Relaxed structures: BiSe

The amount of Sb in BiSe was varied, by putting it in place of one Bi atom (site 2 of 3) in cells of 36 and 12 atoms. In each cell the atoms and the lattice relaxed.

Sb substituting for Bi (site 2 of 3) in BiSe (P-3m1), 5.56% Sb, relaxed in PBE+D3(BJ) (VASP):
{"group": "P31m", "cell": {"a": 7.288, "c": 22.732}, "sites": [["Bi", "1a", 0, 0, 0.4631], ["Bi", "2b", "1/3", "2/3", 0.4606], ["Bi", "2b", "1/3", "2/3", 0.7145], ["Bi", "3c", 0, 0.3334, 0.1207], ["Bi", "3c", 0, 0.334, 0.8778], ["Bi", "3c", 0, 0.6631, 0.5409], ["Bi", "3c", 0, 0.6666, 0.2859], ["Sb", "1a", 0, 0, 0.7139], ["Se", "1a", 0, 0, 0.2044], ["Se", "1a", 0, 0, 0.945], ["Se", "2b", "1/3", "2/3", 0.2044], ["Se", "2b", "1/3", "2/3", 0.9453], ["Se", "3c", 0, 0.3222, 0.6465], ["Se", "3c", 0, 0.3331, 0.3551], ["Se", "3c", 0, 0.6667, 0.0534], ["Se", "3c", 0, 0.6671, 0.7943]]}

Sb substituting for Bi (site 2 of 3) in BiSe (P-3m1), 16.7% Sb, relaxed in PBE+D3(BJ) (VASP):
12
Lattice="4.1969 0 0 -2.0985 3.6347 0 0 0 22.5713" pbc="T T T"
Se 0 2.423 1.172
Bi 0 0 2.704
Se 2.098 1.212 4.618
Bi 0 2.423 6.471
Se 0 0 8.049
Bi 2.098 1.212 10.464
Bi 0 2.423 12.266
Se 0 0 14.622
Sb 2.098 1.212 16.118
Se 0 2.423 17.867
Bi 0 0 19.77
Se 2.098 1.212 21.308
